Crystal record: VNi5 (P4/mmm)

This crystal was modelled from MnPt5 (P4/mmm) by replacing Mn by V, then replacing Pt by Ni.

How was it computed?
We optimised the atoms and lattice with plane-wave r2SCAN in our DFT code, keeping the symmetry. For comparison we relaxed it with the hybrid HSE06 (our DFT code), PBEsol (our DFT code) and the machine-learned potential MACE-MPA-0.

Computing times, on virtual CPUs of a shared AMD EPYC server
Method | k-points | One run
r2SCAN (our DFT code) | 14×14×3 | 75 s on 1 CPU
PBEsol (our DFT code) | 14×14×3 | 51 s on 1 CPU
r2SCAN+SOC (VASP) | 14×14×3 | not given
r2SCAN+rVV10 (VASP) | 14×14×3 | not given
TM (VASP) | 14×14×3 | not given
HSE06 (our DFT code) | 11×11×3 | 58 s on 6 CPUs
MACE-MPA-0 | n/a | under 1 s on 1 CPU
One run is the wall time to compute the 6-atom cell from scratch, at fixed geometry with those k-points, plus any analysis of its bands, orbitals and charges, which differs between methods.

r2SCAN tends to overstate a metal's moments. HSE06 tends to make a metal's bands too wide and its moments too large, so a GGA is often nearer to measurement. The density of states is a broadened average over interpolated bands, and can be 20% or more from the value at the Fermi level itself. The spins were started parallel, and another order may lie lower.

What does the calculation predict?
Formation energy (eV/atom): r2SCAN gives −0.052, PBEsol gives −0.072, MACE-MPA-0 gives −0.051
Spin moment per atom (μB): r2SCAN gives 0.49, HSE06 gives 0.62, PBEsol gives 0.34
Volume per atom (Å³): r2SCAN gives 10.87, PBEsol gives 10.72, MACE-MPA-0 gives 11.20
Bulk modulus (GPa): PBEsol gives 228, MACE-MPA-0 gives 200
Density of states at E_F (states/eV per atom): r2SCAN gives 1.07, HSE06 gives 0.49, PBEsol gives 1.48
Shear modulus (GPa): PBEsol gives 97, MACE-MPA-0 gives 79

It has no band gap in r2SCAN, and the states at the Fermi level are mainly Ni d. It has none in HSE06 either.

What is known of its stability?
At 0 K, r2SCAN finds no imaginary vibration at the zone centre, though HSE06 finds it unstable, with imaginary vibration at the zone centre (down to 44i cm⁻¹).

Where are the atoms?
data_VNi5
_symmetry_space_group_name_H-M 'P4/mmm'
_symmetry_Int_Tables_number 123
_cell_length_a 2.478
_cell_length_b 2.478
_cell_length_c 10.615
_cell_angle_alpha 90
_cell_angle_beta 90
_cell_angle_gamma 90
loop_
_atom_site_label
_atom_site_fract_x
_atom_site_fract_y
_atom_site_fract_z
V1 0 0 0
Ni1 0.5 0.5 0.5
Ni2 0 0 0.3392
Ni3 0.5 0.5 0.1738